Computed properties of Pb3ZnSe2Te2 (R-3m)

Pb3ZnSe2Te2 was derived from Pb3CdSe2Te2 (R-3m; itself made from Pb3CdSe4 by substitution) by replacing Cd by Zn.

The DFT code relaxed the cell in HSE06, with the DFT code's soft PAW datasets, plane waves to 420 eV, Gaussian smearing of 0.02 eV. A copy was also relaxed with r2SCAN, the machine-learned potential PET-OMAD-S and the hybrid HSE03.

Computing times, on virtual CPUs of a shared Intel Xeon server
Method | k-points | One run
HSE06 | 7×7×7 | 67 s on 12 CPUs
r2SCAN | 7×7×7 | 2.4 min on 1 CPU
HSE03 | 4×4×4 | 1.9 min on 2 CPUs
PET-OMAD-S | n/a | under 1 s on 1 CPU
One run is the wall time to compute the 8-atom cell from scratch, at fixed geometry with those k-points, plus any analysis of its bands, orbitals and charges, which differs between methods. Semilocal runs correct the energies, forces and stresses of HSE03 for a coarse k-mesh, and a single run's time leaves them out.

A machine-learned potential finds that this structure, once disturbed, distorts and gains at least 58 meV per atom. Spin-orbit coupling is left out of the properties listed below, though the crystal holds Pb and Te. HSE03 is the screened hybrid HSE with about the range that was first printed for it, which is shorter than HSE06's.

{"space_group": "R-3m (No. 166, hexagonal axes)", "abc_angstrom": [4.325, 4.325, 42.876], "angles": [90, 90, 120], "sites": [["Se", "6c", 0, 0, 0.3644], ["Zn", "3a", 0, 0, 0], ["Te", "6c", 0, 0, 0.1199], ["Pb", "6c", 0, 0, 0.2601], ["Pb", "3b", 0, 0, 0.5]]}

Zn has 6 Se at 2.83 Å.

At 0 K, PET-OMAD-S finds it unstable against strain.

Property | HSE06 | r2SCAN | PET-OMAD-S | HSE03
Band gap (eV) | 0.43 | 0.24 | n/a | 0.34
Formation energy (eV/atom) | −0.446 | −0.474 | −0.368 | n/a
Volume per atom (Å³) | 28.95 | 29.06 | 27.89 | 29.02
Harmonic-mean electron mass (m_e) | n/a | n/a | n/a | 0.152
Harmonic-mean hole mass (m_e) | n/a | n/a | n/a | 0.18